Crystal record: SmMn4Cu5Si4 (I4/mcm)

The starting structure is that of SrCu9Si4 (I4/mcm), with Sr replaced by Sm, and the Cu on one of its sites replaced by Mn.

Method
VASP relaxed the atoms and the lattice in PBE, with PBE PAW potentials (Si, Mn_pv, Cu, Sm_3), a 520 eV cutoff, Gaussian smearing of 0.1 eV and 5×5×5 k-points along the computed cell's own vectors. The spins are collinear and spin–orbit coupling is left out, so no moment has an orbital part. An atom's moment is the part within a sphere round it, so the atoms' moments needn't add up to the cell's. In a test, such moments on V to Ni lay typically 0.2 to 0.4 μB from measured ordered moments. In a test, a search of spin orders like the one below ended with antiparallel spins for three in four known antiferromagnets, and with parallel ones for seven in eight ferromagnets.

Computing times, on virtual CPUs of a shared server
Method | k-points | Work | Runs | Total CPU time
PBE (VASP) | 5×5×5 | 1 cell of 28 atoms, relaxed | 5 | 10 h
A total includes any relaxation, mostly from another method's geometry, and further runs for band edges, spin states, other properties or references, whose cells and meshes can differ.

The 4f electrons of Sm are frozen in the core, as in Sm³⁺, so no computed moment includes theirs. By Hund's rules the free ion has 0.71 μB, from spin and orbit together, and a crystal's field can lower that. The PBE formation energy is against the pure elements, each relaxed by the same method, and has no fitted corrections. In a test on known compounds, such values lay typically 0.05 eV per atom from measured enthalpies, and over 0.18 in one case of ten. It doesn't show whether the crystal is stable against other compounds.

Results
Net spin moment of the 28-atom cell, without the 4f electrons of Sm: PBE gives 16.30 μB
Formation energy: PBE gives −0.249 eV/atom
Volume: PBE gives 13.60 Å³ per atom

In PBE the state given has parallel spins, and no gap or one of under 0.1 eV. Its spins started with sizes of 4 μB on Mn. The crystal was first relaxed from a start with parallel spins, and two other patterns of signs were then tried at that geometry. The first state is the one given. The nearest other had antiparallel spins that cancel, and lay 7 meV per atom of Mn above it. So small a difference leaves the true order open. The relaxation kept the symmetry of the atoms and their starting spins. Any distortions of under 0.02 Å were then averaged out.

Structure
The crystal is tetragonal (I4/mcm). Its 28-atom cell in fractional coordinates:
a, b, c = 8.237, 8.237, 8.237 Å; α, β, γ = 122.25°, 122.25°, 86.15°
Si 0.7981 0.2981 0.8472
Si 0.5492 0.0492 0.8472
Si 0.0492 0.2019 0.5
Si 0.2981 0.4508 0.5
Si 0.9508 0.7981 0.5
Si 0.4508 0.9508 0.1528
Si 0.2019 0.7019 0.1528
Si 0.7019 0.5492 0.5
Mn 0.8069 0.0632 0.5
Mn 0.5632 0.3069 0.5
Mn 0.1931 0.9368 0.5
Mn 0.4368 0.6931 0.5
Mn 0.9368 0.4368 0.7437
Mn 0.6931 0.1931 0.2563
Mn 0.0632 0.5632 0.2563
Mn 0.3069 0.8069 0.7437
Cu 0.9271 0.2015 0.1286
Cu 0.2015 0.0729 0.2744
Cu 0.7985 0.9271 0.7256
Cu 0.4271 0.2985 0.7256
Cu 0.0729 0.7985 0.8714
Cu 0.7015 0.4271 0.1286
Cu 0.5729 0.7015 0.2744
Cu 0.5 0 0.5
Cu 0 0.5 0.5
Cu 0.2985 0.5729 0.8714
Sm 0.25 0.25 0
Sm 0.75 0.75 0

Spin moments in μB, without the 4f electrons of Sm, in the same order of atoms:
PBE: −0.06 −0.06 −0.06 −0.06 −0.06 −0.06 −0.06 −0.06 2.05 2.05 2.05 2.05 2.05 2.05 2.05 2.05 0.01 0.01 0.01 0.01 0.01 0.01 0.01 0.03 0.03 0.01 −0.03 −0.03